HfMn6Ga4Al2 (Immm)

The starting structure is that of ZrFe6Ga6 (Immm), with Fe replaced by Mn, the Ga on one of its sites replaced by Al, and Zr replaced by Hf.

VASP relaxed the atoms and the lattice in PBE, with PBE PAW potentials (Al, Mn_pv, Ga_d, Hf_pv), a 520 eV cutoff, Gaussian smearing of 0.1 eV and 6×6×6 k-points along the computed cell's own vectors. The spins are collinear and spin–orbit coupling is left out, so no moment has an orbital part. An atom's moment is the part within a sphere round it, so the atoms' moments needn't add up to the cell's. In a test, such moments on V to Ni lay typically 0.2 to 0.4 μB from measured ordered moments. In a test, a search of spin orders like the one below ended with antiparallel spins for three in four known antiferromagnets, and with parallel ones for seven in eight ferromagnets.

Computing times, on virtual CPUs of a shared Intel Xeon server
Method | k-points | Work | Runs | Total CPU time
PBE (VASP) | 6×6×6 | 1 cell of 13 atoms, relaxed | 7 | 19 h
A total includes any relaxation, mostly from another method's geometry, and further runs for band edges, spin states, other properties or references, whose cells and meshes can differ.

The PBE formation energy is against the pure elements, each relaxed by the same method, and has no fitted corrections. In a test on known compounds, such values lay typically 0.05 eV per atom from measured enthalpies, and over 0.18 in one case of ten. It doesn't show whether the crystal is stable against other compounds.

The crystal is orthorhombic, Immm (No. 71), with a = 4.993 Å, b = 8.443 Å, c = 8.597 Å. These and the sites are of the conventional cell, and the computed one has 13 atoms.

Element | Site | Position | Spin moment in PBE (μB)
Al | 4i | 0, 0, 0.3445 | −0.04
Mn | 4h | 1/2, 0.2414, 0 | 1.18
Mn | 8k | 1/4, 1/4, 1/4 | 1.68
Ga | 4g | 0, 0.3325, 0 | −0.05
Ga | 4j | 1/2, 0, 0.1785 | −0.07
Hf | 2a | 0, 0, 0 | −0.23

Net spin moment of the 13-atom cell: PBE gives 8.40 μB
Formation energy: PBE gives −0.200 eV/atom
Volume: PBE gives 13.94 Å³ per atom

In PBE the state given has parallel spins, and no gap or one of under 0.1 eV. Its spins started with sizes of 4 μB on Mn. The crystal was first relaxed from a start with parallel spins, and two other patterns of signs were then tried at that geometry. The first state is the one given. The nearest other had antiparallel spins that cancel, and lay 9 meV per atom of Mn above it. So small a difference leaves the true order open. The relaxation kept the symmetry of the atoms and their starting spins. Any distortions of under 0.02 Å were then averaged out.